Relaxed structures: TaWMoS6

Sheets with different numbers of layers were taken from layered TaWMoS6, stacked as in the bulk. Each sheet stands free in vacuum, and its atoms and in-plane lattice relaxed.

A sheet of TaWMoS6 (Cm), 1 layer, relaxed in PBE+D3(BJ) (VASP):
9
Lattice="8.5296 -0.0015 0 -0.6079 3.164 0 0 0 16.1516" pbc="T T F"
S 3.615 0.695 6.5
S 0.611 1.758 6.526
S 6.125 2.817 6.528
W 1.806 0.347 8.075
Mo 7.336 1.41 8.075
Ta 4.244 2.456 8.075
S 3.615 0.695 9.649
S 0.611 1.758 9.624
S 6.125 2.817 9.622

A sheet of TaWMoS6 (Cm), 2 layers, relaxed in PBE+D3(BJ) (VASP):
18
Lattice="8.516 -0.0006 0 -0.6066 3.1573 0 0 0 22.0492" pbc="T T F"
S 3.607 0.693 6.477
S 0.612 1.754 6.512
S 6.118 2.813 6.513
W 1.805 0.347 8.066
Mo 7.327 1.408 8.069
Ta 4.239 2.451 8.06
S 3.615 0.695 9.63
S 0.612 1.754 9.611
S 6.111 2.811 9.607
S 5.493 1.055 12.438
S 2.391 2.096 12.419
S 7.907 3.156 12.435
Ta 3.625 0.696 13.991
W 0.581 1.749 13.983
Mo 6.103 2.81 13.976
S 5.504 1.058 15.534
S 7.903 3.155 15.535
S 2.385 2.095 15.569
